Relaxed structures: Al2B3N5

Biaxial strain was applied to Al2B3N5 in the (001) plane. Positive strain is tensile. The atoms and the rest of the lattice relaxed, so that the only stress is the imposed one.

Al2B3N5 (Imm2), relaxed in TM (VASP):
{"group": "Imm2", "cell": {"a": 2.751, "b": 13.704, "c": 4.006}, "sites": [["Al", "4d", 0, 0.1061, 0.9962], ["B", "2b", 0, 0.5, 0.9903], ["B", "4d", 0, 0.2984, 0.0138], ["N", "2a", 0, 0, 0.2749], ["N", "4d", 0, 0.2137, 0.286], ["N", "4d", 0, 0.4004, 0.1963]]}

Al2B3N5 (Imm2), -2% biaxial strain in the (001) plane, relaxed in r2SCAN (VASP):
{"group": "Imm2", "cell": {"a": 2.704, "b": 13.447, "c": 4.053}, "sites": [["Al", "4d", 0, 0.3939, 0.0045], ["B", "2a", 0, 0, 0.0099], ["B", "4d", 0, 0.2012, 0.9861], ["N", "2b", 0, 0.5, 0.7256], ["N", "4d", 0, 0.0994, 0.8028], ["N", "4d", 0, 0.2868, 0.7139]]}

Al2B3N5 (Imm2), -2% biaxial strain in the (001) plane, relaxed in PBEsol (VASP):
{"group": "Imm2", "cell": {"a": 2.696, "b": 13.432, "c": 4.064}, "sites": [["Al", "4d", 0, 0.3935, 0.0046], ["B", "2a", 0, 0, 0.0108], ["B", "4d", 0, 0.2013, 0.986], ["N", "2b", 0, 0.5, 0.7246], ["N", "4d", 0, 0.0992, 0.8056], ["N", "4d", 0, 0.286, 0.7111]]}

Al2B3N5 (Imm2), -2% biaxial strain in the (001) plane, relaxed in TM (VASP):
{"group": "Imm2", "cell": {"a": 2.696, "b": 13.43, "c": 4.062}, "sites": [["Al", "4d", 0, 0.3935, 0.9956], ["B", "2a", 0, 0, 0.9894], ["B", "4d", 0, 0.2013, 0.0139], ["N", "2b", 0, 0.5, 0.2746], ["N", "4d", 0, 0.0992, 0.1954], ["N", "4d", 0, 0.2862, 0.2882]]}

Al2B3N5 (Imm2), -1% biaxial strain in the (001) plane, relaxed in r2SCAN (VASP):
{"group": "Imm2", "cell": {"a": 2.732, "b": 13.585, "c": 4.027}, "sites": [["Al", "4d", 0, 0.3941, 0.9958], ["B", "2a", 0, 0, 0.9905], ["B", "4d", 0, 0.2014, 0.0139], ["N", "2b", 0, 0.5, 0.2745], ["N", "4d", 0, 0.0995, 0.1977], ["N", "4d", 0, 0.2868, 0.285]]}

Al2B3N5 (Imm2), -1% biaxial strain in the (001) plane, relaxed in PBEsol (VASP):
{"group": "Imm2", "cell": {"a": 2.724, "b": 13.569, "c": 4.037}, "sites": [["Al", "4d", 0, 0.3937, 0.9958], ["B", "2a", 0, 0, 0.9897], ["B", "4d", 0, 0.2014, 0.0139], ["N", "2b", 0, 0.5, 0.2756], ["N", "4d", 0, 0.0994, 0.1948], ["N", "4d", 0, 0.2861, 0.2878]]}

Al2B3N5 (Imm2), -1% biaxial strain in the (001) plane, relaxed in TM (VASP):
{"group": "Imm2", "cell": {"a": 2.724, "b": 13.567, "c": 4.034}, "sites": [["Al", "4d", 0, 0.1063, 0.9959], ["B", "2b", 0, 0.5, 0.9899], ["B", "4d", 0, 0.2986, 0.0139], ["N", "2a", 0, 0, 0.2747], ["N", "4d", 0, 0.2137, 0.2871], ["N", "4d", 0, 0.4006, 0.1958]]}

Al2B3N5 (Imm2), +1% biaxial strain in the (001) plane, relaxed in r2SCAN (VASP):
{"group": "Imm2", "cell": {"a": 2.787, "b": 13.859, "c": 3.974}, "sites": [["Al", "4d", 0, 0.1056, 0.9964], ["B", "2b", 0, 0.5, 0.9912], ["B", "4d", 0, 0.2982, 0.014], ["N", "2a", 0, 0, 0.2746], ["N", "4d", 0, 0.2131, 0.2829], ["N", "4d", 0, 0.4001, 0.1987]]}

Al2B3N5 (Imm2), +1% biaxial strain in the (001) plane, relaxed in PBEsol (VASP):
{"group": "Imm2", "cell": {"a": 2.779, "b": 13.844, "c": 3.981}, "sites": [["Al", "4d", 0, 0.394, 0.9965], ["B", "2a", 0, 0, 0.9905], ["B", "4d", 0, 0.2018, 0.0139], ["N", "2b", 0, 0.5, 0.2759], ["N", "4d", 0, 0.0998, 0.1957], ["N", "4d", 0, 0.2861, 0.2857]]}

Al2B3N5 (Imm2), +1% biaxial strain in the (001) plane, relaxed in TM (VASP):
{"group": "Imm2", "cell": {"a": 2.779, "b": 13.841, "c": 3.977}, "sites": [["Al", "4d", 0, 0.106, 0.9966], ["B", "2b", 0, 0.5, 0.9907], ["B", "4d", 0, 0.2983, 0.0138], ["N", "2a", 0, 0, 0.2749], ["N", "4d", 0, 0.2136, 0.285], ["N", "4d", 0, 0.4002, 0.1968]]}

Al2B3N5 (Imm2), +2% biaxial strain in the (001) plane, relaxed in r2SCAN (VASP):
{"group": "Imm2", "cell": {"a": 2.815, "b": 13.996, "c": 3.946}, "sites": [["Al", "4d", 0, 0.3945, 0.0033], ["B", "2a", 0, 0, 0.0085], ["B", "4d", 0, 0.202, 0.9859], ["N", "2b", 0, 0.5, 0.7254], ["N", "4d", 0, 0.1001, 0.8007], ["N", "4d", 0, 0.2869, 0.7181]]}

Al2B3N5 (Imm2), +2% biaxial strain in the (001) plane, relaxed in PBEsol (VASP):
{"group": "Imm2", "cell": {"a": 2.807, "b": 13.981, "c": 3.951}, "sites": [["Al", "4d", 0, 0.3941, 0.0032], ["B", "2a", 0, 0, 0.0092], ["B", "4d", 0, 0.2019, 0.9861], ["N", "2b", 0, 0.5, 0.724], ["N", "4d", 0, 0.1, 0.8039], ["N", "4d", 0, 0.2862, 0.7152]]}

Al2B3N5 (Imm2), +2% biaxial strain in the (001) plane, relaxed in TM (VASP):
{"group": "Imm2", "cell": {"a": 2.806, "b": 13.978, "c": 3.947}, "sites": [["Al", "4d", 0, 0.1059, 0.0031], ["B", "2b", 0, 0.5, 0.0089], ["B", "4d", 0, 0.2981, 0.9862], ["N", "2a", 0, 0, 0.725], ["N", "4d", 0, 0.2136, 0.716], ["N", "4d", 0, 0.4, 0.8027]]}

Al2B3N5 (Imm2), +2% biaxial strain in the (001) plane, other dimensions held, relaxed in r2SCAN (VASP):
{"group": "Imm2", "cell": {"a": 2.815, "b": 13.996, "c": 4.001}, "sites": [["Al", "4d", 0, 0.3945, 0.0038], ["B", "2a", 0, 0, 0.0085], ["B", "4d", 0, 0.2019, 0.9855], ["N", "2b", 0, 0.5, 0.7254], ["N", "4d", 0, 0.1001, 0.8007], ["N", "4d", 0, 0.287, 0.7181]]}

Al2B3N5 (Imm2), +2% biaxial strain in the (001) plane, other dimensions held, relaxed in PBEsol (VASP):
{"group": "Imm2", "cell": {"a": 2.807, "b": 13.981, "c": 4.009}, "sites": [["Al", "4d", 0, 0.1058, 0.9963], ["B", "2b", 0, 0.5, 0.9908], ["B", "4d", 0, 0.2982, 0.0144], ["N", "2a", 0, 0, 0.276], ["N", "4d", 0, 0.2137, 0.2848], ["N", "4d", 0, 0.4001, 0.1962]]}

Al2B3N5 (Imm2), +2% biaxial strain in the (001) plane, other dimensions held, relaxed in TM (VASP):
{"group": "Imm2", "cell": {"a": 2.806, "b": 13.978, "c": 4.006}, "sites": [["Al", "4d", 0, 0.3942, 0.0036], ["B", "2a", 0, 0, 0.009], ["B", "4d", 0, 0.2018, 0.9857], ["N", "2b", 0, 0.5, 0.725], ["N", "4d", 0, 0.0999, 0.8027], ["N", "4d", 0, 0.2865, 0.716]]}
